Relaxed structures: HfZr3O8

In HfZr3O8, every O atom was replaced by S or Se. Each began in the structure of HfZr3O8, and the atoms and the lattice relaxed within its symmetry.

HfZr3O8 (Cmmm), unstable to distortion according to a learned potential, relaxed in PBEsol (VASP):
{"group": "Cmmm", "cell": {"a": 7.149, "b": 10.111, "c": 3.575}, "sites": [["Hf", "2a", 0, 0, 0], ["O", "4j", 0, 0.1236, 0.5], ["O", "4j", 0, 0.3747, 0.5], ["O", "8p", 0.2483, 0.1244, 0], ["Zr", "2b", 0, 0.5, 0], ["Zr", "4f", 0.25, 0.25, 0.5]]}

HfZr3Se8 (Cmmm), unstable to distortion according to a learned potential, relaxed in PBEsol (VASP):
{"group": "Cmmm", "cell": {"a": 9.183, "b": 13.037, "c": 4.588}, "sites": [["Hf", "2a", 0, 0, 0], ["Se", "4j", 0, 0.1233, 0.5], ["Se", "4j", 0, 0.3747, 0.5], ["Se", "8p", 0.2477, 0.1243, 0], ["Zr", "2b", 0, 0.5, 0], ["Zr", "4f", 0.25, 0.25, 0.5]]}
